Triclinic K2Ge2Cr2O7 from first principles

The starting structure is that of K2Pb2Ge2O7 (P-3), with Pb replaced by Cr.

Method
VASP relaxed the atoms and the lattice in PBE+U, with PBE PAW potentials (O, K_sv, Cr_pv, Ge_d), a 520 eV cutoff, Gaussian smearing of 0.05 eV, U = 3.7 eV on Cr d and 5×5×3 k-points along the computed cell's own vectors. r2SCAN was run once at that geometry, with no U, from the same starting spins. Its potential for Cr has the 3p shell in the core. The spins are collinear and spin–orbit coupling is left out, so no moment has an orbital part. An atom's moment is the part within a sphere round it, so the atoms' moments needn't add up to the cell's. In a test, such moments on V to Ni lay typically 0.2 to 0.4 μB from measured ordered moments. In a test, a search of spin orders like the one below ended with antiparallel spins for three in four known antiferromagnets, and with parallel ones for seven in eight ferromagnets.

Computing times, on virtual CPUs of a shared server
Method | k-points | Work | Runs | Total CPU time
PBE+U (VASP) | 5×5×3 | 1 cell of 13 atoms, relaxed | 50 | 16 h
r2SCAN (VASP) | 5×5×3 | 1 cell of 13 atoms, fixed geometry | 1 | 56 min
A total includes any relaxation, mostly from another method's geometry, and further runs for band edges, spin states, other properties or references, whose cells and meshes can differ.

The PBE+U formation energy is against the pure elements, each relaxed by the same method but with no U on Cr. It includes the fitted corrections of Wang et al. (2021) that the Materials Project uses: −0.687 eV for each O and −1.999 eV for each Cr. In a test on known compounds, such values lay typically 0.05 eV per atom from measured enthalpies, and over 0.18 in one case of ten. It doesn't show whether the crystal is stable against other compounds.

Structure
The crystal is triclinic (P1). Its 13-atom cell in POSCAR format:
K2Ge2Cr2O7
1.0
5.5285 -0.0154 1.1467
-2.7775 4.9951 0.0705
1.6438 1.0658 8.7335
O K Cr Ge
7 2 2 2
Direct
0.7279 0.9909 0.3928
0.065 0.8938 0.8161
0.391 0.2274 0.1852
0.1416 0.9241 0.4953
0.1185 0.3802 0.6332
0.9596 0.6446 0.247
0.5686 0.8227 0.7712
0.5387 0.3168 0.8404
0.5409 0.7439 0.1125
0.3468 0.8022 0.6365
0.6002 0.2611 0.3388
0.033 0.9387 0.3214
0.9616 0.0297 0.6889

Spin moments in μB, in the same order of atoms:
PBE+U: 0.00 0.00 0.01 0.01 0.01 0.00 0.00 0.00 0.00 3.67 −3.70 −0.01 0.02
r2SCAN: 0.00 0.01 0.01 0.01 0.02 0.00 0.00 0.00 0.00 3.60 −3.64 −0.01 0.03

Results
Net spin moment of the 13-atom cell: PBE+U gives 0.00 μB, r2SCAN gives 0.00 μB
Formation energy: PBE+U gives −1.984 eV/atom
Volume: PBE+U gives 17.51 Å³ per atom

In PBE+U the state given has antiparallel spins that cancel, and a gap at the computed k-points. Its spins started with sizes of 4 μB on Cr. The crystal was first relaxed from a start with parallel spins, and two other patterns of signs were then tried at that geometry. The lower lay 5 meV per atom of Cr below the first state, so it was relaxed in its turn and was taken further. The first had parallel spins, with a net moment of 8.00 μB for this cell. So small a difference leaves the true order open. While the symmetry was kept, the lowest of these states had partly filled d levels and no gap. So it was relaxed again with no symmetry, which lets the d orbitals fill otherwise. That lowered it by 156 meV per atom, and gave the structure and values here. The orders weren't compared again. Any distortions of under 0.02 Å were then averaged out. The crystal started in the space group P-3 and ended in P1. That change may belong to this one state at 0 K, and need not be seen in a sample.